Relaxed structures: In4Ga3P6As

In In4Ga3P6As, one P atom in 18 (site 1 of 6) was replaced by Si, Ge or Sb. All runs used one cell of 42 atoms, in which the atoms and the lattice relaxed.

Si substituting for P (site 1 of 6) in In4Ga3P6As (R3m), 1 in 18, relaxed in r2SCAN:
42
Lattice="-6.0814 3.5111 -0.0084 -0.0005 7.0213 -0.0042 2.0027 -1.1563 -23.3866" pbc="T T T"
P -0.024 0.014 -22.535
P -2.046 3.525 -22.534
P -4.076 7.031 -22.538
In -0.022 0.013 -20.005
In -2.036 3.524 -20.005
In -4.071 7.023 -20.009
P -2.049 1.183 -19.064
P -4.072 4.684 -19.067
P -0.012 4.695 -19.063
In -2.042 1.179 -16.527
In -4.07 4.688 -16.53
In -0.013 4.691 -16.526
P -4.069 2.349 -15.601
P -0.016 2.35 -15.601
P -2.044 5.86 -15.605
Ga -2.042 5.859 -13.25
Ga -4.067 2.348 -13.247
Ga -0.014 2.35 -13.246
P -0.015 0.009 -12.531
P -2.042 3.519 -12.528
P -4.069 7.03 -12.532
Ga -0.015 0.009 -10.164
Ga -2.042 3.52 -10.159
Ga -4.07 7.03 -10.163
P -2.04 1.178 -9.442
P -4.074 4.688 -9.448
P -0.016 4.695 -9.443
In -2.022 1.168 -6.884
In -4.079 4.677 -6.891
In -0.009 4.704 -6.887
As -4.051 2.339 -5.812
As -0.012 2.369 -5.814
As -2.058 5.847 -5.819
Ga -4.051 2.339 -3.321
Ga -0.001 2.341 -3.325
Ga -2.029 5.852 -3.329
Si -0.004 0.002 -2.674
P -2.029 3.513 -2.677
P -4.057 7.022 -2.681
In 0.007 -0.004 -0.109
In -2.024 3.51 -0.11
In -4.052 7.019 -0.115

Si substituting for P (site 1 of 6) in In4Ga3P6As (R3m), 1 in 18, relaxed in PBEsol (doubtful: it relaxed to a cell whose proportions differ from the given one's by over 8%):
42
Lattice="-6.055 3.4958 -0.0048 -0.0012 6.9896 -0.0024 2.0043 -1.1572 -23.3105" pbc="T T T"
P -0.013 0.008 -22.457
P -2.029 3.503 -22.456
P -4.049 6.996 -22.459
In -0.018 0.011 -19.94
In -2.021 3.506 -19.94
In -4.048 6.987 -19.942
P -2.035 1.175 -18.999
P -4.048 4.659 -19.001
P -0.005 4.67 -18.999
In -2.028 1.171 -16.473
In -4.047 4.664 -16.476
In -0.008 4.667 -16.473
P -0.01 2.336 -15.551
P -2.029 5.83 -15.554
P -4.045 2.336 -15.549
Ga -4.044 2.335 -13.198
Ga -0.009 2.336 -13.2
Ga -2.029 5.829 -13.202
P -0.009 0.005 -12.493
P -2.027 3.5 -12.486
P -4.046 6.995 -12.489
Ga -0.009 0.005 -10.131
Ga -2.027 3.501 -10.121
Ga -4.046 6.995 -10.123
P -2.024 1.169 -9.412
P -4.051 4.663 -9.416
P -0.01 4.67 -9.413
In -2.007 1.159 -6.867
In -4.058 4.653 -6.871
In -0.005 4.682 -6.869
As -4.024 2.323 -5.786
As -0.006 2.357 -5.788
As -2.046 5.816 -5.79
Ga -4.031 2.327 -3.302
Ga 0 2.334 -3.304
Ga -2.022 5.823 -3.307
Si -0.001 0 -2.666
P -2.018 3.496 -2.663
P -4.038 6.99 -2.666
In 0.004 -0.002 -0.114
In -2.017 3.495 -0.11
In -4.036 6.989 -0.113

Si substituting for P (site 1 of 6) in In4Ga3P6As (R3m), 1 in 18, relaxed in r2SCAN+rVV10:
42
Lattice="-6.0577 3.4974 -0.0101 -0.0001 6.9947 -0.005 1.9902 -1.149 -23.318" pbc="T T T"
P -0.029 0.017 -22.471
P -2.043 3.514 -22.468
P -4.065 7.007 -22.473
In -0.025 0.014 -19.95
In -4.057 6.997 -19.954
In -2.03 3.513 -19.949
P -2.044 1.18 -19.008
P -4.059 4.667 -19.011
P -0.014 4.679 -19.006
In -2.036 1.175 -16.479
In -4.056 4.67 -16.484
In -0.015 4.674 -16.479
P -4.055 2.341 -15.553
P -0.018 2.343 -15.553
P -2.038 5.839 -15.558
Ga -4.053 2.34 -13.206
Ga -0.016 2.342 -13.205
Ga -2.037 5.838 -13.21
P -0.018 0.01 -12.494
P -2.036 3.507 -12.491
P -4.056 7.004 -12.496
Ga -0.018 0.01 -10.133
Ga -2.037 3.508 -10.128
Ga -4.056 7.005 -10.133
P -2.035 1.175 -9.415
P -4.061 4.671 -9.422
P -0.018 4.679 -9.417
In -2.016 1.164 -6.867
In -4.066 4.66 -6.875
In -0.011 4.688 -6.87
As -4.037 2.331 -5.793
As -0.014 2.363 -5.796
As -2.054 5.826 -5.801
Ga -4.035 2.33 -3.312
Ga -0.002 2.334 -3.316
Ga -2.023 5.83 -3.321
Si -0.005 0.003 -2.67
P -2.022 3.5 -2.673
P -4.043 6.996 -2.678
In 0.008 -0.005 -0.113
In -2.015 3.497 -0.115
In -4.036 6.991 -0.12

Ge substituting for P (site 1 of 6) in In4Ga3P6As (R3m), 1 in 18, spin-polarized, relaxed in r2SCAN:
42
Lattice="-6.0923 3.5174 -0.0061 -0.0008 7.0333 -0.003 2.0132 -1.1623 -23.3655" pbc="T T T"
P -0.023 0.013 -22.515
P -2.037 3.531 -22.512
P -4.077 7.032 -22.515
In -0.019 0.011 -19.979
In -2.034 3.528 -19.978
In -4.074 7.031 -19.981
P -4.074 4.688 -19.051
P -2.049 1.183 -19.049
P -0.006 4.7 -19.048
In -2.042 1.179 -16.511
In -4.073 4.693 -16.513
In -0.01 4.697 -16.51
P -4.072 2.351 -15.588
P -0.011 2.352 -15.59
P -2.043 5.867 -15.593
Ga -4.07 2.35 -13.236
Ga -0.01 2.351 -13.236
Ga -2.042 5.867 -13.239
P -0.011 0.006 -12.521
P -2.041 3.523 -12.517
P -4.072 7.039 -12.52
Ga -0.011 0.006 -10.157
Ga -4.073 7.04 -10.152
Ga -2.042 3.523 -10.149
P -2.039 1.177 -9.434
P -4.077 4.693 -9.438
P -0.011 4.7 -9.435
In -2.023 1.168 -6.877
In -4.085 4.684 -6.883
In -0.007 4.712 -6.88
As -4.054 2.341 -5.809
As -0.008 2.371 -5.812
As -2.058 5.855 -5.815
Ga -4.032 2.328 -3.326
Ga -0.002 2.378 -3.331
Ga -2.062 5.846 -3.334
Ge -0.004 0.002 -2.679
P -2.033 3.519 -2.669
P -4.065 7.034 -2.672
In 0.006 -0.003 -0.063
In -2.028 3.517 -0.1
In -4.06 7.031 -0.103

Ge substituting for P (site 1 of 6) in In4Ga3P6As (R3m), 1 in 18, spin-polarized, relaxed in PBEsol (doubtful: it relaxed to a cell whose proportions differ from the given one's by over 8%):
42
Lattice="-6.0664 3.5024 -0.0065 -0.0013 7.0026 -0.0033 2.0033 -1.1566 -23.2859" pbc="T T T"
P -0.022 0.013 -22.434
P -2.032 3.515 -22.432
P -4.061 7.005 -22.435
In -0.023 0.013 -19.912
In -2.027 3.515 -19.912
In -4.059 7 -19.915
P -2.043 1.18 -18.982
P -4.059 4.668 -18.985
P -0.007 4.682 -18.982
In -2.035 1.175 -16.456
In -4.058 4.674 -16.459
In -0.011 4.677 -16.456
P -4.056 2.342 -15.537
P -0.013 2.342 -15.539
P -2.036 5.843 -15.543
Ga -4.054 2.34 -13.188
Ga -0.011 2.342 -13.189
Ga -2.035 5.842 -13.192
P -0.012 0.007 -12.483
P -2.033 3.508 -12.477
P -4.056 7.009 -12.481
Ga -0.012 0.007 -10.122
Ga -2.034 3.508 -10.112
Ga -4.057 7.01 -10.116
P -2.03 1.172 -9.405
P -4.061 4.673 -9.41
P -0.012 4.681 -9.407
In -2.014 1.163 -6.86
In -4.068 4.663 -6.866
In -0.007 4.692 -6.863
As -4.035 2.329 -5.787
As -0.008 2.363 -5.791
As -2.052 5.828 -5.794
Ga -4.012 2.317 -3.307
Ga -0.001 2.369 -3.312
Ga -2.053 5.819 -3.315
Ge -0.002 0.001 -2.669
P -2.023 3.503 -2.657
P -4.046 7.003 -2.66
In 0.006 -0.003 -0.074
In -2.02 3.501 -0.1
In -4.044 7.001 -0.103

Ge substituting for P (site 1 of 6) in In4Ga3P6As (R3m), 1 in 18, spin-polarized, relaxed in r2SCAN+rVV10:
42
Lattice="-6.0695 3.5042 -0.0066 -0.0008 7.007 -0.0033 2.004 -1.157 -23.2918" pbc="T T T"
P -0.024 0.014 -22.445
P -2.031 3.518 -22.442
P -4.063 7.007 -22.446
In -0.02 0.012 -19.919
In -2.027 3.516 -19.917
In -4.059 7.005 -19.921
P -2.042 1.179 -18.988
P -4.06 4.671 -18.991
P -0.006 4.684 -18.987
In -2.035 1.175 -16.46
In -4.059 4.676 -16.463
In -0.01 4.68 -16.459
P -4.057 2.342 -15.537
P -0.012 2.343 -15.538
P -2.036 5.846 -15.542
Ga -4.056 2.342 -13.191
Ga -0.011 2.343 -13.191
Ga -2.036 5.845 -13.195
P -0.012 0.007 -12.481
P -2.034 3.51 -12.477
P -4.058 7.014 -12.48
Ga -0.012 0.007 -10.123
Ga -2.035 3.511 -10.115
Ga -4.059 7.014 -10.119
P -2.032 1.173 -9.404
P -4.063 4.676 -9.41
P -0.012 4.684 -9.406
In -2.016 1.164 -6.857
In -4.071 4.666 -6.863
In -0.008 4.695 -6.86
As -4.04 2.332 -5.788
As -0.009 2.363 -5.791
As -2.052 5.833 -5.795
Ga -4.017 2.319 -3.314
Ga -0.003 2.37 -3.319
Ga -2.054 5.824 -3.322
Ge -0.004 0.002 -2.674
P -2.025 3.506 -2.664
P -4.05 7.008 -2.667
In 0.006 -0.004 -0.069
In -2.02 3.504 -0.103
In -4.045 7.005 -0.107

Sb substituting for P (site 1 of 6) in In4Ga3P6As (R3m), 1 in 18, relaxed in r2SCAN:
42
Lattice="-6.118 3.5322 -0.0002 -0.0004 7.0636 -0.0001 2.0389 -1.1771 -23.4243" pbc="T T T"
In -4.079 2.355 -23.318
P -0.031 0.018 -22.527
P -2.009 3.55 -22.527
P -4.079 7.028 -22.527
In -0.02 0.012 -19.981
In -2.02 3.543 -19.981
In -4.079 7.041 -19.981
P -2.053 1.185 -19.068
P -4.079 4.693 -19.068
P 0.014 4.718 -19.068
In -2.042 1.179 -16.523
In -4.08 4.706 -16.523
In 0.003 4.712 -16.523
P -4.078 2.354 -15.611
P 0 2.356 -15.62
P -2.041 5.886 -15.62
Ga -4.078 2.355 -13.257
Ga -0.001 2.356 -13.263
Ga -2.041 5.886 -13.263
P -0.001 0 -12.555
P -2.039 3.532 -12.546
P -4.079 7.063 -12.546
Ga -0.001 0.001 -10.192
Ga -2.039 3.533 -10.178
Ga -4.079 7.063 -10.178
P -2.033 1.174 -9.47
P -4.086 4.705 -9.47
P 0 4.717 -9.47
In -2.033 1.174 -6.916
In -4.086 4.706 -6.916
In 0 4.717 -6.916
As -4.061 2.345 -5.888
As 0 2.375 -5.888
As -2.057 5.876 -5.888
Ga -3.928 2.268 -3.449
Ga 0 2.528 -3.45
Ga -2.19 5.8 -3.45
Sb 0 0 -2.657
P -2.039 3.532 -2.669
P -4.079 7.064 -2.669
In -2.039 3.532 -0.08
In -4.079 7.064 -0.08

Sb substituting for P (site 1 of 6) in In4Ga3P6As (R3m), 1 in 18, relaxed in PBEsol (doubtful: it relaxed to a cell whose proportions differ from the given one's by over 8%):
42
Lattice="-6.0946 3.5187 -0.0002 -0.0007 7.0362 -0.0001 2.0309 -1.1725 -23.3269" pbc="T T T"
In -4.064 2.346 -23.221
P -0.031 0.018 -22.433
P -2.001 3.536 -22.432
P -4.064 7.001 -22.432
In -0.021 0.012 -19.899
In -2.012 3.53 -19.898
In -4.064 7.013 -19.898
P -2.046 1.182 -18.99
P -4.064 4.674 -18.99
P 0.014 4.7 -18.99
In -2.035 1.175 -16.458
In -4.065 4.687 -16.458
In 0.002 4.694 -16.458
P -0.001 2.347 -15.559
P -2.033 5.863 -15.559
P -4.062 2.345 -15.548
Ga -4.063 2.346 -13.199
Ga -0.001 2.347 -13.206
Ga -2.034 5.863 -13.206
P -0.001 0.001 -12.507
P -2.031 3.519 -12.496
P -4.064 7.036 -12.496
Ga -0.001 0.001 -10.148
Ga -2.032 3.519 -10.133
Ga -4.064 7.036 -10.133
P -2.025 1.169 -9.435
P -4.071 4.687 -9.435
P 0 4.7 -9.435
In -2.027 1.17 -6.893
In -4.069 4.688 -6.893
In 0 4.697 -6.893
As -4.047 2.337 -5.862
As 0 2.364 -5.863
As -2.048 5.854 -5.863
Ga -3.91 2.257 -3.428
Ga 0 2.522 -3.429
Ga -2.185 5.775 -3.429
Sb 0 0 -2.647
P -2.031 3.518 -2.65
P -4.063 7.036 -2.65
In -2.032 3.519 -0.076
In -4.064 7.037 -0.076

Sb substituting for P (site 1 of 6) in In4Ga3P6As (R3m), 1 in 18, relaxed in r2SCAN+rVV10:
42
Lattice="-6.0953 3.5191 -0.0002 -0.0005 7.0374 -0.0001 2.0312 -1.1727 -23.3499" pbc="T T T"
In -4.064 2.346 -23.244
P -0.033 0.019 -22.456
P -2 3.538 -22.456
P -4.064 7.001 -22.456
In -0.021 0.012 -19.92
In -2.012 3.531 -19.919
In -4.064 7.014 -19.919
P -2.046 1.181 -19.007
P -4.064 4.675 -19.007
P 0.014 4.701 -19.007
In -2.035 1.175 -16.471
In -4.065 4.688 -16.471
In 0.003 4.695 -16.471
P -4.063 2.346 -15.558
P 0 2.347 -15.569
P -2.033 5.864 -15.569
Ga -4.063 2.346 -13.211
Ga -0.001 2.347 -13.218
Ga -2.033 5.864 -13.218
P -0.001 0.001 -12.516
P -2.031 3.519 -12.505
P -4.064 7.037 -12.506
Ga -0.001 0.001 -10.159
Ga -2.032 3.52 -10.144
Ga -4.064 7.037 -10.144
P -2.026 1.17 -9.441
P -4.071 4.688 -9.441
P 0 4.7 -9.441
In -2.026 1.169 -6.896
In -4.071 4.688 -6.896
In 0 4.7 -6.896
As -4.046 2.336 -5.867
As 0 2.366 -5.868
As -2.049 5.855 -5.868
Ga -3.913 2.259 -3.438
Ga 0 2.519 -3.438
Ga -2.183 5.778 -3.438
P -2.032 3.519 -2.661
P -4.064 7.037 -2.661
Sb 0 0 -2.65
In -2.032 3.519 -0.084
In -4.064 7.038 -0.084
